Relaxed structures: Zr3In

One point defect at a time was put into Zr3In: Zr vacancy (site 1 of 2); In-on-Zr antisite (site 1 of 2); Zr vacancy (site 2 of 2). The perfect cell has 36 atoms. Its lattice was held, and the atoms relaxed.

Zr3In (I4/mmm), relaxed in r2SCAN:
{"group": "I4/mmm", "cell": {"a": 4.37, "c": 9.437}, "sites": [["In", "2b", 0, 0, 0.5], ["Zr", "2a", 0, 0, 0], ["Zr", "4d", 0, 0.5, 0.25]]}

Zr3In (I4/mmm), relaxed in PBEsol:
{"group": "I4/mmm", "cell": {"a": 4.328, "c": 9.261}, "sites": [["In", "2b", 0, 0, 0.5], ["Zr", "2a", 0, 0, 0], ["Zr", "4d", 0, 0.5, 0.25]]}

A neutral Zr vacancy (site 1 of 2) in Zr3In (I4/mmm), 36-atom cell, relaxed in r2SCAN:
{"group": "I4/mmm", "cell": {"a": 13.111, "c": 9.437}, "sites": [["In", "2b", 0, 0, 0.5], ["In", "8h", 0.165, 0.165, 0], ["In", "8j", 0, 0.331, 0.5], ["Zr", "4d", 0, 0.5, 0.25], ["Zr", "8h", 0.1645, 0.1645, 0.5], ["Zr", "8i", 0, 0.3359, 0], ["Zr", "16k", 0.1667, 0.3333, 0.25], ["Zr", "16n", 0, 0.1674, 0.2476]]}

A neutral Zr vacancy (site 1 of 2) in Zr3In (I4/mmm), 36-atom cell, relaxed in PBEsol:
{"group": "I4/mmm", "cell": {"a": 12.983, "c": 9.261}, "sites": [["In", "2b", 0, 0, 0.5], ["In", "8h", 0.1642, 0.1642, 0], ["In", "8j", 0, 0.3306, 0.5], ["Zr", "4d", 0, 0.5, 0.25], ["Zr", "8h", 0.1649, 0.1649, 0.5], ["Zr", "8i", 0, 0.3363, 0], ["Zr", "16k", 0.1668, 0.3332, 0.25], ["Zr", "16n", 0, 0.1667, 0.2476]]}

A neutral In-on-Zr antisite (site 1 of 2) in Zr3In (I4/mmm), 36-atom cell, relaxed in r2SCAN:
{"group": "I4/mmm", "cell": {"a": 13.111, "c": 9.437}, "sites": [["In", "2a", 0, 0, 0], ["In", "2b", 0, 0, 0.5], ["In", "8h", 0.1683, 0.1683, 0], ["In", "8j", 0, 0.3309, 0.5], ["Zr", "4d", 0, 0.5, 0.25], ["Zr", "8h", 0.1641, 0.1641, 0.5], ["Zr", "8i", 0, 0.3382, 0], ["Zr", "16k", 0.1665, 0.3335, 0.25], ["Zr", "16n", 0, 0.1679, 0.248]]}

A neutral In-on-Zr antisite (site 1 of 2) in Zr3In (I4/mmm), 36-atom cell, relaxed in PBEsol:
{"group": "I4/mmm", "cell": {"a": 12.983, "c": 9.261}, "sites": [["In", "2a", 0, 0, 0], ["In", "2b", 0, 0, 0.5], ["In", "8h", 0.1676, 0.1676, 0], ["In", "8j", 0, 0.3306, 0.5], ["Zr", "4d", 0, 0.5, 0.25], ["Zr", "8h", 0.1646, 0.1646, 0.5], ["Zr", "8i", 0, 0.3387, 0], ["Zr", "16k", 0.1666, 0.3334, 0.25], ["Zr", "16n", 0, 0.1673, 0.2487]]}

A neutral Zr vacancy (site 2 of 2) in Zr3In (I4/mmm), 36-atom cell, relaxed in r2SCAN:
{"group": "I-4m2", "cell": {"a": 13.111, "c": 9.437}, "sites": [["In", "2d", 0, 0.5, 0.75], ["In", "8h", 0.1682, 0.3318, 0.25], ["In", "8i", 0, 0.1682, 0.7463], ["Zr", "2b", 0, 0, 0.5], ["Zr", "2c", 0, 0.5, 0.25], ["Zr", "8g", 0.1601, 0.1601, 0], ["Zr", "8g", 0.1691, 0.1691, 0.5], ["Zr", "8h", 0.1666, 0.3334, 0.75], ["Zr", "8i", 0, 0.1633, 0.252], ["Zr", "8i", 0, 0.3319, 0.0024], ["Zr", "8i", 0, 0.3343, 0.4954]]}

A neutral Zr vacancy (site 2 of 2) in Zr3In (I4/mmm), 36-atom cell, relaxed in PBEsol:
{"group": "I-4m2", "cell": {"a": 12.983, "c": 9.261}, "sites": [["In", "2d", 0, 0.5, 0.75], ["In", "8h", 0.1681, 0.3319, 0.25], ["In", "8i", 0, 0.1676, 0.7468], ["Zr", "2b", 0, 0, 0.5], ["Zr", "2c", 0, 0.5, 0.25], ["Zr", "8g", 0.1596, 0.1596, 0], ["Zr", "8g", 0.169, 0.169, 0.5], ["Zr", "8h", 0.1668, 0.3332, 0.75], ["Zr", "8i", 0, 0.164, 0.2515], ["Zr", "8i", 0, 0.3323, 0.0017], ["Zr", "8i", 0, 0.334, 0.4962]]}
